CsErS2 (P63/mmc)

The starting structure is a calculated one from the Open Quantum Materials Database.

How was it computed?
The geometry is from PBEsol (our DFT code, 420 eV cutoff) under symmetry constraints. Single-point runs followed with the hybrid HSE06 (our DFT code). Values from the machine-learned potential PET-OMat-S follow a separate relaxation.

Computing times, on virtual CPUs of a shared Intel Xeon server
Method | k-points | One run
PBEsol (our DFT code) | 10×10×2 | 36 s on 6 CPUs
TASK (VASP) | 10×10×2 | not given
HSE06 (our DFT code) | 10×10×2 | 4.5 min on 12 CPUs
HISS (our DFT code) | 6×6×1 | 4.5 min on 2 CPUs
PET-OMat-S | n/a | under 1 s on 1 CPU
One run is the wall time to compute the 8-atom cell from scratch, at fixed geometry with those k-points, plus any analysis of its bands, orbitals and charges, which differs between methods.

The formation energy's elemental references include the S8 molecule. PBEsol: Without U the 4f levels lie too near the Fermi level. HSE06: An open 4f shell can settle in one of several states, which need not be the lowest. Bulk CsErS2 was computed with parallel spins. At its relaxed geometry under PBEsol, the lower of two antiparallel starts ends about 30 meV per magnetic atom lower, so the moment, gap and stability given are not the ground state's.

Where are the atoms?
{"space_group": "P63/mmc (No. 194)", "abc_angstrom": [4.036, 4.036, 15.668], "angles": [90, 90, 120], "sites": [["S", "4f", 0.6667, 0.3333, 0.0903], ["Cs", "2c", 0.3333, 0.6667, 0.25], ["Er", "2a", 0, 0, 0]]}

What is known of its stability?
At 0 K, PET-OMat-S finds no imaginary vibration in a supercell of 32 atoms.

What does the calculation predict?
Property | Method and value
Band gap (eV) | PBEsol gives 0.17, HSE06 gives 0.00
Formation energy (eV/atom) | PBEsol gives −1.806, PET-OMat-S gives −1.843
Spin moment per atom (μB) | PBEsol gives 0.75, HSE06 gives 0.75
Volume per atom (Å³) | PBEsol gives 27.63, PET-OMat-S gives 28.78

The PBEsol gap is so narrow that the bands may be crossed or inverted.

What has been measured?
The measured lattice constant a is 4.041 Å (quoted by Havlák et al., 2015), while PBEsol gives 4.036 Å. The measured lattice constant c is 16.001 Å (quoted by Havlák et al., 2015), while PBEsol gives 15.668 Å.